Relaxed structures: YPd2Ge2

Films of YPd2Ge2 with (100) faces were cut to different thicknesses. Each has the bulk's composition, and bare surfaces. The in-plane lattice was held at the bulk's, and all atoms relaxed.

YPd2Ge2 (I4/mmm), relaxed in r2SCAN+SOC:
{"group": "I4/mmm", "cell": {"a": 4.239, "c": 10.129}, "sites": [["Ge", "4e", 0, 0, 0.3803], ["Pd", "4d", 0, 0.5, 0.25], ["Y", "2a", 0, 0, 0]]}

The (100) surface of YPd2Ge2 (I4/mmm), 4.2 Å film, relaxed in r2SCAN:
10
Lattice="10.1163 0 0 0 4.2424 0 0 0 15.0993" pbc="T T F"
Ge 1.367 2.121 6.192
Ge 8.749 2.121 6.192
Pd 2.536 0 6.643
Pd 7.58 0 6.643
Y 5.058 2.121 7.204
Y 0 0 7.895
Pd 2.522 2.121 8.456
Pd 7.594 2.121 8.456
Ge 3.691 0 8.907
Ge 6.425 0 8.907

The (100) surface of YPd2Ge2 (I4/mmm), 4.2 Å film, relaxed in PBEsol:
10
Lattice="10.1042 0 0 0 4.1986 0 0 0 15.0993" pbc="T T F"
Ge 1.368 2.099 6.19
Ge 8.736 2.099 6.19
Pd 2.545 0 6.644
Pd 7.559 0 6.644
Y 5.052 2.099 7.215
Y 0 0 7.884
Pd 2.507 2.099 8.455
Pd 7.597 2.099 8.455
Ge 3.684 0 8.909
Ge 6.42 0 8.909

The (100) surface of YPd2Ge2 (I4/mmm), 4.2 Å film, relaxed in r2SCAN+SOC:
10
Lattice="10.1288 0 0 0 4.2389 0 0 0 15.0993" pbc="T T F"
Ge 1.365 2.119 6.194
Ge 8.764 2.119 6.194
Pd 2.537 0 6.644
Pd 7.592 0 6.644
Y 5.064 2.119 7.201
Y 0 0 7.898
Pd 2.528 2.119 8.456
Pd 7.601 2.119 8.456
Ge 3.699 0 8.905
Ge 6.43 0 8.905

The (100) surface of YPd2Ge2 (I4/mmm), 6.3 Å film, relaxed in r2SCAN:
15
Lattice="10.1163 0 0 0 4.2424 0 0 0 17.1986" pbc="T T F"
Ge 1.263 2.121 6.271
Ge 8.853 2.121 6.271
Pd 2.44 0 6.619
Pd 7.677 0 6.619
Y 5.058 2.121 6.762
Y 0 0 8.599
Ge 3.817 0 8.599
Ge 6.299 0 8.599
Pd 2.377 2.121 8.599
Pd 7.739 2.121 8.599
Y 5.058 2.121 10.436
Pd 2.44 0 10.58
Pd 7.677 0 10.58
Ge 1.263 2.121 10.928
Ge 8.853 2.121 10.928

The (100) surface of YPd2Ge2 (I4/mmm), 6.3 Å film, relaxed in PBEsol:
15
Lattice="10.1042 0 0 0 4.1986 0 0 0 17.1986" pbc="T T F"
Ge 1.264 2.099 6.281
Ge 8.841 2.099 6.281
Pd 2.436 0 6.634
Pd 7.668 0 6.634
Y 5.052 2.099 6.779
Y 0 0 8.599
Ge 3.817 0 8.599
Ge 6.287 0 8.599
Pd 2.38 2.099 8.599
Pd 7.724 2.099 8.599
Y 5.052 2.099 10.419
Pd 2.436 0 10.564
Pd 7.668 0 10.564
Ge 1.264 2.099 10.918
Ge 8.841 2.099 10.918

The (100) surface of YPd2Ge2 (I4/mmm), 6.3 Å film, relaxed in r2SCAN+SOC:
15
Lattice="10.1288 0 0 0 4.2389 0 0 0 17.1986" pbc="T T F"
Ge 1.264 2.119 6.272
Ge 8.865 2.119 6.272
Pd 2.441 0 6.621
Pd 7.688 0 6.621
Y 5.064 2.119 6.763
Y 0 0 8.599
Ge 3.823 0 8.599
Ge 6.306 0 8.599
Pd 2.381 2.119 8.599
Pd 7.748 2.119 8.599
Y 5.064 2.119 10.436
Pd 2.441 0 10.577
Pd 7.688 0 10.577
Ge 1.264 2.119 10.926
Ge 8.865 2.119 10.926

The (100) surface of YPd2Ge2 (I4/mmm), 8.4 Å film, relaxed in r2SCAN:
20
Lattice="10.1163 0 0 0 4.2424 0 0 0 19.2979" pbc="T T F"
Ge 1.281 2.121 6.244
Ge 8.836 2.121 6.244
Pd 2.451 0 6.608
Pd 7.666 0 6.608
Y 5.058 2.121 6.826
Y 0 0 8.46
Pd 2.461 2.121 8.526
Pd 7.655 2.121 8.526
Ge 3.829 0 8.631
Ge 6.287 0 8.631
Ge 1.229 2.121 10.667
Ge 8.887 2.121 10.667
Pd 2.597 0 10.772
Pd 7.519 0 10.772
Y 5.058 2.121 10.838
Y 0 0 12.472
Pd 2.607 2.121 12.69
Pd 7.509 2.121 12.69
Ge 3.778 0 13.054
Ge 6.339 0 13.054

The (100) surface of YPd2Ge2 (I4/mmm), 8.4 Å film, relaxed in PBEsol:
20
Lattice="10.1042 0 0 0 4.1986 0 0 0 19.2979" pbc="T T F"
Ge 1.284 2.099 6.263
Ge 8.82 2.099 6.263
Pd 2.454 0 6.629
Pd 7.65 0 6.629
Y 5.052 2.099 6.836
Y 0 0 8.479
Pd 2.462 2.099 8.54
Pd 7.642 2.099 8.54
Ge 3.828 0 8.642
Ge 6.277 0 8.642
Ge 1.224 2.099 10.656
Ge 8.88 2.099 10.656
Pd 2.59 0 10.758
Pd 7.514 0 10.758
Y 5.052 2.099 10.819
Y 0 0 12.462
Pd 2.598 2.099 12.669
Pd 7.506 2.099 12.669
Ge 3.768 0 13.035
Ge 6.336 0 13.035

The (100) surface of YPd2Ge2 (I4/mmm), 8.4 Å film, relaxed in r2SCAN+SOC:
20
Lattice="10.1288 0 0 0 4.2389 0 0 0 19.2979" pbc="T T F"
Ge 1.281 2.119 6.245
Ge 8.847 2.119 6.245
Pd 2.453 0 6.61
Pd 7.676 0 6.61
Y 5.064 2.119 6.827
Y 0 0 8.46
Pd 2.465 2.119 8.528
Pd 7.664 2.119 8.528
Ge 3.835 0 8.632
Ge 6.294 0 8.632
Ge 1.23 2.119 10.666
Ge 8.899 2.119 10.666
Pd 2.599 0 10.77
Pd 7.53 0 10.77
Y 5.064 2.119 10.838
Y 0 0 12.471
Pd 2.612 2.119 12.688
Pd 7.517 2.119 12.688
Ge 3.783 0 13.053
Ge 6.346 0 13.053
